Relaxed structures: Ti6CuAl5

One point defect at a time was put into Ti6CuAl5: Ti-on-Al antisite (site 2 of 3); Ti vacancy (next to 6 Al, 2 Cu and 4 Ti). The perfect cell has 36 atoms. Its lattice was held, and the atoms relaxed.

A neutral Ti-on-Al antisite (site 2 of 3) in Ti6CuAl5 (Cmmm), 36-atom cell, relaxed in r2SCAN:
{"group": "Amm2", "cell": {"a": 8.192, "b": 11.79, "c": 11.692}, "sites": [["Al", "2a", 0, 0, 0.1812], ["Al", "2b", 0.5, 0, 0.1643], ["Al", "2b", 0.5, 0, 0.5026], ["Al", "2b", 0.5, 0, 0.8343], ["Al", "4d", 0, 0.1668, 0.6741], ["Al", "4d", 0, 0.1694, 0.9914], ["Al", "4e", 0.5, 0.1654, 0.0013], ["Al", "4e", 0.5, 0.166, 0.6655], ["Al", "4e", 0.5, 0.1675, 0.3338], ["Cu", "2a", 0, 0, 0.8336], ["Cu", "4d", 0, 0.1704, 0.3294], ["Ti", "2a", 0, 0, 0.4903], ["Ti", "4c", 0.2412, 0, 0.0003], ["Ti", "4c", 0.2414, 0, 0.6654], ["Ti", "4c", 0.2605, 0, 0.3343], ["Ti", "8f", 0.2441, 0.1661, 0.5007], ["Ti", "8f", 0.2484, 0.1669, 0.1666], ["Ti", "8f", 0.2576, 0.1661, 0.8334]]}

A neutral Ti-on-Al antisite (site 2 of 3) in Ti6CuAl5 (Cmmm), 36-atom cell, relaxed in PBEsol:
{"group": "Amm2", "cell": {"a": 8.16, "b": 11.696, "c": 11.608}, "sites": [["Al", "2a", 0, 0, 0.1804], ["Al", "2b", 0.5, 0, 0.1648], ["Al", "2b", 0.5, 0, 0.5024], ["Al", "2b", 0.5, 0, 0.834], ["Al", "4d", 0, 0.1671, 0.6751], ["Al", "4d", 0, 0.1687, 0.9902], ["Al", "4e", 0.5, 0.1656, 0.0013], ["Al", "4e", 0.5, 0.1659, 0.665], ["Al", "4e", 0.5, 0.1668, 0.334], ["Cu", "2a", 0, 0, 0.8341], ["Cu", "4d", 0, 0.1703, 0.3294], ["Ti", "2a", 0, 0, 0.4927], ["Ti", "4c", 0.2398, 0, 0.6652], ["Ti", "4c", 0.2411, 0, 0.0003], ["Ti", "4c", 0.2578, 0, 0.3346], ["Ti", "8f", 0.2429, 0.166, 0.5007], ["Ti", "8f", 0.2484, 0.1668, 0.1665], ["Ti", "8f", 0.2584, 0.1662, 0.8332]]}

A neutral Ti vacancy (next to 6 Al, 2 Cu and 4 Ti) in Ti6CuAl5 (Cmmm), 36-atom cell, relaxed in r2SCAN:
{"group": "Cmm2", "cell": {"a": 11.692, "b": 11.79, "c": 8.192}, "sites": [["Al", "2b", 0, 0.5, 0.4993], ["Al", "4d", 0.153, 0, 0.9959], ["Al", "4d", 0.1662, 0, 0.5018], ["Al", "4e", 0, 0.1678, 0.5005], ["Al", "8f", 0.1613, 0.3325, 0.9989], ["Al", "8f", 0.1686, 0.3333, 0.5006], ["Cu", "2b", 0, 0.5, 0.9982], ["Cu", "4e", 0, 0.1712, 0.0045], ["Ti", "2a", 0, 0, 0.2538], ["Ti", "4d", 0.1666, 0.5, 0.2443], ["Ti", "4d", 0.1701, 0.5, 0.7552], ["Ti", "4e", 0, 0.3346, 0.7457], ["Ti", "4e", 0, 0.3347, 0.2526], ["Ti", "8f", 0.1618, 0.1648, 0.7544], ["Ti", "8f", 0.1659, 0.1651, 0.2473]]}

A neutral Ti vacancy (next to 6 Al, 2 Cu and 4 Ti) in Ti6CuAl5 (Cmmm), 36-atom cell, relaxed in PBEsol:
{"group": "Cmm2", "cell": {"a": 11.608, "b": 11.696, "c": 8.16}, "sites": [["Al", "2b", 0, 0.5, 0.4989], ["Al", "4d", 0.1497, 0, 0.9944], ["Al", "4d", 0.1659, 0, 0.5026], ["Al", "4e", 0, 0.1677, 0.5011], ["Al", "8f", 0.1606, 0.3327, 0.999], ["Al", "8f", 0.1687, 0.3336, 0.5006], ["Cu", "2b", 0, 0.5, 0.9982], ["Cu", "4e", 0, 0.1718, 0.0043], ["Ti", "2a", 0, 0, 0.2556], ["Ti", "4d", 0.1672, 0.5, 0.2429], ["Ti", "4d", 0.1703, 0.5, 0.7563], ["Ti", "4e", 0, 0.3349, 0.7451], ["Ti", "4e", 0, 0.3351, 0.2529], ["Ti", "8f", 0.1621, 0.1654, 0.755], ["Ti", "8f", 0.1657, 0.1651, 0.2466]]}
